Relaxed structures: LaSe2

In LaSe2, one Se atom in 16 (next to 1 Se) was replaced by S, Te or Bi. All runs used one cell of 24 atoms, in which the atoms and the lattice relaxed.

LaSe2 (P21/c), relaxed in r2SCAN+D4:
{"group": "P2_1/c", "cell": {"a": 8.59, "b": 4.272, "c": 8.53, "beta": 90.19}, "sites": [["La", "4e", 0.2234, 0.72, 0.8726], ["Se", "4e", 0.1343, 0.2412, 0.6255], ["Se", "4e", 0.4976, 0.1746, 0.8844]]}

LaSe2 (P21/c), relaxed in r2SCANh:
{"group": "P2_1/c", "cell": {"a": 8.609, "b": 4.287, "c": 8.565, "beta": 90.25}, "sites": [["La", "4e", 0.2235, 0.7177, 0.8725], ["Se", "4e", 0.134, 0.2404, 0.6257], ["Se", "4e", 0.4973, 0.1704, 0.8855]]}

S substituting for Se (next to 1 Se) in LaSe2 (P21/c), 1 in 16, relaxed in r2SCAN:
24
Lattice="0.0065 -8.5674 0.0054 8.6012 -0.0066 -0.0044 -0.0374 4.2783 8.54" pbc="T T T"
Se 4.33 -7.825 0.979
Se 4.321 -3.522 0.988
La 6.638 -5.497 1.113
Se 1.145 -5.395 1.078
La 6.681 -1.207 1.079
Se 1.155 -1.106 1.079
La 1.944 -3.372 3.18
Se 7.445 -3.266 3.189
La 1.936 0.954 3.177
Se 7.439 1.027 3.197
Se 4.28 -1.405 3.279
S 4.262 -5.79 3.381
Se 4.31 -2.909 5.241
Se 4.297 1.405 5.241
Se 1.132 -5.317 5.347
La 6.649 -5.23 5.336
Se 1.144 -1.032 5.334
La 6.673 -0.956 5.357
La 1.886 -3.075 7.447
Se 7.413 -3.177 7.468
Se 4.242 -0.715 7.546
Se 7.407 1.101 7.461
La 1.873 1.206 7.46
Se 4.241 3.554 7.536

S substituting for Se (next to 1 Se) in LaSe2 (P21/c), 1 in 16, relaxed in PBEsol:
24
Lattice="0.006 -8.4084 0.0029 8.4797 -0.0061 0.0056 -0.0268 4.2013 8.387" pbc="T T T"
Se 4.26 -7.625 0.973
Se 4.252 -3.393 0.995
La 6.533 -5.364 1.102
Se 1.136 -5.283 1.053
La 6.585 -1.154 1.061
Se 1.153 -1.074 1.058
La 1.929 -3.291 3.13
Se 7.336 -3.191 3.144
La 1.921 0.96 3.125
Se 4.232 -1.341 3.203
Se 7.331 1.015 3.152
S 4.221 -5.653 3.3
Se 1.131 -5.23 5.247
La 6.555 -5.16 5.24
Se 4.249 -2.905 5.179
Se 1.149 -1.023 5.232
Se 4.238 1.317 5.184
La 6.584 -0.965 5.264
Se 7.301 -3.125 7.347
La 1.868 -3.039 7.318
Se 7.295 1.071 7.342
La 1.852 1.163 7.334
Se 4.199 -0.723 7.388
Se 4.198 3.453 7.375

S substituting for Se (next to 1 Se) in LaSe2 (P21/c), 1 in 16, relaxed in r2SCAN+D4:
24
Lattice="0.0064 -8.5335 0.0047 8.5728 -0.0065 -0.0001 -0.033 4.2621 8.5054" pbc="T T T"
Se 4.314 -7.787 0.976
Se 4.305 -3.5 0.988
La 6.615 -5.47 1.113
Se 1.142 -5.371 1.072
La 6.66 -1.198 1.078
Se 1.153 -1.1 1.074
La 1.941 -3.355 3.168
Se 7.422 -3.25 3.181
La 1.932 0.955 3.165
Se 7.415 1.024 3.189
Se 4.269 -1.394 3.265
S 4.253 -5.762 3.366
Se 4.297 -2.903 5.225
Se 4.284 1.392 5.226
Se 1.132 -5.298 5.324
La 6.629 -5.213 5.317
Se 1.144 -1.03 5.311
La 6.653 -0.956 5.339
Se 7.39 -3.167 7.442
La 1.884 -3.067 7.417
Se 7.384 1.095 7.436
La 1.87 1.198 7.431
Se 4.234 -0.715 7.514
Se 4.233 3.536 7.504

S substituting for Se (next to 1 Se) in LaSe2 (P21/c), 1 in 16, relaxed in r2SCANh:
24
Lattice="0.0065 -8.5627 0.0061 8.5907 -0.0066 -0.0056 -0.0386 4.2753 8.5401" pbc="T T T"
Se 4.325 -7.833 0.976
Se 4.316 -3.534 0.98
La 6.632 -5.5 1.111
Se 1.142 -5.393 1.079
La 6.672 -1.213 1.079
Se 1.152 -1.107 1.08
La 1.94 -3.374 3.179
Se 7.437 -3.265 3.188
La 1.933 0.949 3.177
Se 7.43 1.025 3.196
Se 4.274 -1.414 3.285
S 4.255 -5.796 3.385
Se 4.304 -2.896 5.232
Se 4.292 1.417 5.232
Se 1.129 -5.312 5.347
La 6.639 -5.222 5.337
Se 1.14 -1.03 5.335
La 6.662 -0.949 5.357
La 1.884 -3.069 7.447
Se 7.405 -3.175 7.466
Se 7.399 1.101 7.459
La 1.872 1.21 7.458
Se 4.234 3.563 7.546
Se 4.235 -0.709 7.554

Te substituting for Se (next to 1 Se) in LaSe2 (P21/c), 1 in 16, relaxed in r2SCAN:
24
Lattice="-0.0099 -8.6066 0.0053 8.6569 0.01 -0.0032 -0.0282 4.298 8.6106" pbc="T T T"
Se 4.325 -7.87 1.026
La 6.791 -5.495 1.045
Se 4.353 -3.581 0.963
Se 1.171 -5.414 1.08
La 6.708 -1.2 1.102
Se 1.147 -1.124 1.071
Te 4.296 -5.592 3.217
La 1.841 -3.305 3.222
Se 7.457 -3.245 3.234
La 1.872 0.913 3.22
Se 7.473 1.04 3.21
Se 4.261 -1.4 3.324
Se 4.314 -2.861 5.326
Se 4.344 1.394 5.319
Se 1.144 -5.342 5.392
La 6.727 -5.244 5.443
Se 1.119 -1.042 5.407
La 6.673 -0.919 5.397
Se 7.477 -3.192 7.529
La 1.918 -3.116 7.533
Se 7.49 1.122 7.53
La 1.947 1.191 7.499
Se 4.293 -0.824 7.625
Se 4.286 3.524 7.639

Te substituting for Se (next to 1 Se) in LaSe2 (P21/c), 1 in 16, relaxed in PBEsol:
24
Lattice="-0.0064 -8.4407 0.0136 8.5365 0.0064 0.0062 -0.0202 4.2068 8.4405" pbc="T T T"
La 6.695 -5.364 1.034
Se 4.287 -3.456 0.977
Se 1.143 -1.089 1.045
Se 4.26 -7.677 1.053
Se 1.177 -5.301 1.064
La 6.613 -1.154 1.084
Te 4.246 -5.44 3.168
La 1.824 -3.21 3.163
Se 7.341 -3.181 3.187
Se 4.219 -1.303 3.234
La 1.841 0.929 3.165
Se 7.351 1.031 3.163
Se 4.248 -2.861 5.241
Se 4.275 1.313 5.244
Se 1.156 -5.254 5.288
La 6.65 -5.183 5.347
Se 1.124 -1.039 5.302
La 6.592 -0.945 5.295
Se 7.371 -3.153 7.399
La 1.902 -3.098 7.396
La 1.929 1.126 7.364
Se 7.383 1.076 7.395
Se 4.25 -0.887 7.455
Se 4.243 3.392 7.462

Te substituting for Se (next to 1 Se) in LaSe2 (P21/c), 1 in 16, relaxed in r2SCAN+D4:
24
Lattice="-0.0095 -8.5721 0.0056 8.6263 0.0096 -0.0001 -0.0252 4.2804 8.5753" pbc="T T T"
Se 4.309 -7.832 1.028
La 6.767 -5.469 1.043
Se 4.337 -3.559 0.964
Se 1.17 -5.39 1.075
La 6.684 -1.191 1.1
Se 1.144 -1.117 1.066
Te 4.282 -5.565 3.205
La 1.838 -3.288 3.209
Se 7.43 -3.231 3.225
La 1.866 0.914 3.207
Se 7.446 1.038 3.201
Se 4.25 -1.387 3.309
Se 4.299 -2.858 5.307
Se 4.328 1.381 5.3
Se 1.144 -5.323 5.369
La 6.704 -5.228 5.423
Se 1.118 -1.04 5.385
La 6.652 -0.921 5.378
Se 7.452 -3.182 7.502
La 1.914 -3.109 7.503
Se 7.465 1.115 7.503
La 1.943 1.181 7.469
Se 4.282 -0.829 7.594
Se 4.275 3.504 7.606

Te substituting for Se (next to 1 Se) in LaSe2 (P21/c), 1 in 16, relaxed in r2SCANh:
24
Lattice="-0.0103 -8.6002 0.0041 8.6445 0.0104 -0.005 -0.0297 4.2961 8.612" pbc="T T T"
Se 4.32 -7.875 1.008
La 6.777 -5.496 1.045
Se 4.347 -3.586 0.96
Se 1.167 -5.412 1.08
La 6.698 -1.204 1.101
Se 1.144 -1.125 1.072
Te 4.288 -5.601 3.222
La 1.84 -3.311 3.222
Se 7.447 -3.243 3.232
La 1.871 0.905 3.217
Se 7.464 1.036 3.208
Se 4.254 -1.417 3.333
Se 4.309 -2.848 5.321
Se 4.337 1.401 5.312
Se 1.138 -5.337 5.393
La 6.714 -5.233 5.441
Se 1.116 -1.038 5.408
La 6.663 -0.912 5.398
Se 7.466 -3.186 7.527
La 1.914 -3.105 7.531
Se 7.478 1.125 7.529
La 1.941 1.198 7.499
Se 4.285 -0.8 7.635
Se 4.278 3.536 7.642

Bi substituting for Se (next to 1 Se) in LaSe2 (P21/c), 1 in 16, spin-polarized, relaxed in r2SCAN:
24
Lattice="-0.0068 -8.5476 0.0358 8.7515 0.0067 0.005 -0.0217 4.2379 8.5372" pbc="T T T"
Se 4.402 -3.436 0.97
Se 1.147 -1.093 1.046
Se 1.186 -5.352 1.085
La 6.918 -5.391 1.057
La 6.719 -1.097 1.064
Se 4.349 -7.565 1.318
Bi 4.35 -5.484 3.213
La 1.776 -3.251 3.21
Se 7.52 -3.202 3.224
La 1.847 0.92 3.224
Se 7.551 1.008 3.209
Se 4.315 -1.454 3.286
Se 4.36 -3.115 5.245
Se 4.374 1.229 5.215
Se 1.163 -5.333 5.377
La 6.865 -5.325 5.434
Se 1.135 -1.089 5.399
La 6.739 -1.013 5.372
La 2.007 1.141 7.427
Se 4.382 3.433 7.405
La 2.013 -3.162 7.545
Se 7.583 -3.207 7.506
Se 7.597 1.071 7.483
Se 4.381 -0.868 7.624

Bi substituting for Se (next to 1 Se) in LaSe2 (P21/c), 1 in 16, spin-polarized, relaxed in PBEsol:
24
Lattice="-0.0043 -8.3867 0.0238 8.6298 0.0043 0.0119 -0.0157 4.1694 8.3839" pbc="T T T"
La 6.809 -5.27 1.031
Se 4.325 -3.264 1.027
Se 1.139 -1.062 1.02
La 6.653 -1.066 1.047
Se 1.188 -5.247 1.059
Se 4.294 -7.423 1.234
La 1.772 -3.158 3.15
Bi 4.295 -5.337 3.159
Se 7.406 -3.138 3.168
Se 4.267 -1.306 3.182
La 1.812 0.939 3.16
Se 7.424 1.005 3.157
Se 4.297 -3.084 5.176
Se 4.307 1.137 5.153
Se 1.174 -5.236 5.27
La 6.784 -5.236 5.323
Se 1.129 -1.065 5.291
La 6.65 -1.019 5.277
La 1.977 1.09 7.313
Se 4.329 3.301 7.261
La 1.986 -3.114 7.385
Se 7.481 -3.148 7.365
Se 7.49 1.046 7.354
Se 4.328 -0.902 7.474

Bi substituting for Se (next to 1 Se) in LaSe2 (P21/c), 1 in 16, spin-polarized, relaxed in r2SCAN+D4:
24
Lattice="-0.0063 -8.5154 0.034 8.718 0.0063 0.0065 -0.0203 4.2236 8.5053" pbc="T T T"
Se 4.384 -3.416 0.97
Se 1.143 -1.088 1.041
La 6.89 -5.371 1.053
Se 1.185 -5.331 1.08
La 6.695 -1.093 1.061
Se 4.333 -7.536 1.308
Bi 4.334 -5.457 3.201
La 1.772 -3.235 3.196
Se 7.49 -3.189 3.212
La 1.84 0.92 3.212
Se 7.52 1.007 3.199
Se 4.299 -1.435 3.27
Se 4.343 -3.103 5.229
Se 4.357 1.219 5.2
Se 1.162 -5.313 5.354
La 6.84 -5.305 5.412
Se 1.132 -1.085 5.378
La 6.713 -1.011 5.354
La 2 1.134 7.4
Se 4.367 3.414 7.378
La 2.006 -3.151 7.514
Se 7.555 -3.196 7.478
Se 7.569 1.066 7.456
Se 4.366 -0.872 7.593

Bi substituting for Se (next to 1 Se) in LaSe2 (P21/c), 1 in 16, spin-polarized, relaxed in r2SCANh:
24
Lattice="-0.0092 -8.5426 0.0317 8.7362 0.0093 0.0035 -0.0219 4.2395 8.5399" pbc="T T T"
Se 4.396 -3.464 0.942
Se 1.143 -1.093 1.047
La 6.909 -5.391 1.056
Se 1.184 -5.349 1.081
La 6.699 -1.096 1.06
Se 4.339 -7.549 1.325
Bi 4.34 -5.486 3.209
La 1.769 -3.254 3.206
Se 7.504 -3.196 3.22
La 1.847 0.915 3.228
Se 7.541 1.012 3.208
Se 4.302 -1.467 3.291
Se 4.352 -3.083 5.23
Se 4.369 1.236 5.215
Se 1.156 -5.325 5.375
La 6.839 -5.311 5.435
Se 1.131 -1.087 5.401
La 6.728 -1 5.368
La 2 1.152 7.424
Se 4.38 3.44 7.419
La 2.011 -3.157 7.546
Se 7.569 -3.198 7.504
Se 7.583 1.077 7.482
Se 4.37 -0.853 7.626
